Relaxed structures: VS

The crystal structure of VS was changed from Pnma to wurtzite, rocksalt or zinc blende. The composition was held, and the atoms and the lattice relaxed within each structure's symmetry.

VS (Pnma), relaxed in PBEsol (GPAW):
{"group": "Pnma", "cell": {"a": 5.784, "b": 3.16, "c": 5.734}, "sites": [["S", "4c", 0.2169, 0.25, 0.5756], ["V", "4c", 0.0108, 0.25, 0.1975]]}

VS (P63mc), spin-polarized, relaxed in r2SCAN (VASP):
{"group": "P6_3mc", "cell": {"a": 3.797, "c": 6.578}, "sites": [["S", "2b", "1/3", "2/3", 0.3704], ["V", "2b", "1/3", "2/3", 0.0056]]}

VS (P63mc), spin-polarized, relaxed in PBEsol (GPAW):
{"group": "P6_3mc", "cell": {"a": 3.739, "c": 6.216}, "sites": [["S", "2b", "1/3", "2/3", 0.3748], ["V", "2b", "1/3", "2/3", 0.0012]]}

VS (Fm-3m), spin-polarized, not the ground state, unstable to distortion according to a learned potential, relaxed in r2SCAN (VASP):
{"group": "Fm-3m", "cell": {"a": 5.141}, "sites": [["S", "4b", 0, 0, 0.5], ["V", "4a", 0, 0, 0]]}

VS (Fm-3m), spin-polarized, not the ground state, unstable to distortion according to a learned potential, relaxed in PBEsol (GPAW):
{"group": "Fm-3m", "cell": {"a": 4.835}, "sites": [["S", "4b", 0, 0, 0.5], ["V", "4a", 0, 0, 0]]}

VS (F-43m), spin-polarized, relaxed in r2SCAN (VASP):
{"group": "F-43m", "cell": {"a": 5.382}, "sites": [["S", "4d", 0.25, 0.25, 0.75], ["V", "4a", 0, 0, 0]]}

VS (F-43m), spin-polarized, relaxed in PBEsol (GPAW):
{"group": "F-43m", "cell": {"a": 5.294}, "sites": [["S", "4d", 0.25, 0.25, 0.75], ["V", "4a", 0, 0, 0]]}
